TaV7Cr2Mn2 (I4mm)

This crystal was built from V4CrMn (P4/mmm) by replacing 12.5% of the V by Ta in an ordered pattern.

We optimised the atoms and lattice with plane-wave r2SCAN in VASP, keeping the symmetry. For comparison we relaxed it with PBEsol (GPAW) and the machine-learned potential PET-OMat-S.

Computing times, on virtual CPUs of a shared Intel Xeon server
Method | k-points | One run
r2SCAN (VASP) | 8×8×8 | not given
PBEsol (GPAW) | 8×8×8 | 11 min on 8 CPUs
PET-OMat-S | n/a | under 1 s on 1 CPU
PBEsol+DMFT (w2dynamics) | 8×8×8 | not given
One run is the wall time to compute the 12-atom cell from scratch, at fixed geometry with those k-points, plus any analysis of its bands, orbitals and charges, which differs between methods. DMFT's k-points and times are for primitive cells, which can have fewer atoms, and one run covers its bands and all the iterations of its loop.

The properties listed below are for a state with no moment on Cr or Mn. The formation energy's elemental references include antiferromagnetic fcc Mn. The density of states is a broadened average over interpolated bands, and can be 20% or more from the value at the Fermi level itself.

Formation energy (eV/atom): r2SCAN gives −0.033, PBEsol gives −0.134, PET-OMat-S gives −0.132
Volume per atom (Å³): r2SCAN gives 12.79, PBEsol gives 12.59, PET-OMat-S gives 12.98
Bulk modulus (GPa): PET-OMat-S gives 201
Density of states within 0.4 eV of E_F (states/eV per atom): r2SCAN gives 0.84, PBEsol gives 0.88

It has no band gap in r2SCAN, and the states at the Fermi level are mainly V d and Cr d. Dynamical mean-field theory (PBEsol+DMFT in w2dynamics; U = 4.5 eV and J = 0.7 eV on Cr d; U = 6 eV and J = 0.76 eV on Mn d; U = 4.9 eV and J = 0.64 eV on V d) describes the paramagnet at 600 K. Such results depend on U and J. The paramagnet is a Fermi liquid. It has a mass enhancement of 1.2 and no large unscreened d moment.

At 0 K, PET-OMat-S finds no imaginary vibration in a supercell of 48 atoms. Its r2SCAN energy of mixing from V4CrMn and Ta4CrMn in the P4/mmm structure is +20 meV/atom.

data_TaV7Cr2Mn2
_symmetry_space_group_name_H-M 'I4mm'
_symmetry_Int_Tables_number 107
_cell_length_a 4.131
_cell_length_b 4.131
_cell_length_c 17.989
_cell_angle_alpha 90
_cell_angle_beta 90
_cell_angle_gamma 90
loop_
_atom_site_label
_atom_site_fract_x
_atom_site_fract_y
_atom_site_fract_z
Ta1 0 0 0.1709
V1 0 0 0.6707
V2 0 0 0.3311
V3 0 0 0.8302
V4 0 0.5 0.0765
V5 0 0.5 0.4197
Cr1 0 0 0.9988
Cr2 0 0 0.4982
Mn1 0 0.5 0.2539